Crystal record: Sc4S2SeTe3 (Imm2)

This crystal was modelled from Sb4S2SeTe3 (Imm2; itself made from Sb2Te3 by substitution) by replacing Sb by Sc.

How was it computed?
Structure relaxed by r2SCAN in the program VASP. Relaxed separately: PBEsol (VASP) and the machine-learned potential MACE-MPA-0.

Computing times, on virtual CPUs of a shared Intel Xeon server
Method | k-points | One run
r2SCAN (VASP) | 8×8×8 | 4.5 min on 8 CPUs
PBEsol (VASP) | 8×8×8 | 3.6 min on 4 CPUs
MACE-MPA-0 | n/a | under 1 s on 1 CPU
One run is the wall time to compute the 10-atom cell from scratch, at fixed geometry with those k-points, plus any analysis of its bands, orbitals and charges, which differs between methods.

An atom moved by 0.9 Å as the cell relaxed, so its bonds may not be those that it was built with. A machine-learned potential finds that this structure, once disturbed, distorts and gains at least 161 meV per atom. The formation energy's elemental references include the S8 molecule. The density of states is a broadened average over interpolated bands, and can be 20% or more from the value at the Fermi level itself.

Where are the atoms?
The crystal is orthorhombic (Imm2). Its primitive cell in POSCAR format:
Sc4S2SeTe3
1.0
-3.9718 0 0
0 5.2932 0
1.9859 -2.6466 -11.6691
S Se Sc Te
2 1 4 3
Direct
0.1218 0.1218 0.2437
0.6948 0.6948 0.3896
0.4877 0.9877 0.9754
0.1207 0.6207 0.2414
0.9339 0.4339 0.8678
0.2715 0.7715 0.5431
0.6923 0.1923 0.3845
0.8647 0.8647 0.7295
0.2888 0.2888 0.5777
0.5237 0.5237 0.0475

What does the calculation predict?
Property | r2SCAN | PBEsol | MACE-MPA-0
Formation energy (eV/atom) | −1.325 | −1.199 | −1.148
Volume per atom (Å³) | 24.53 | 23.01 | 24.25
Density of states at E_F (states/eV per atom) | 0.42 | 0.49 | n/a

It has no band gap in r2SCAN, and the states at the Fermi level are mainly Sc d.

What is known of its stability?
At 0 K, MACE-MPA-0 finds it unstable, with imaginary vibration at the zone centre (down to 100i cm⁻¹).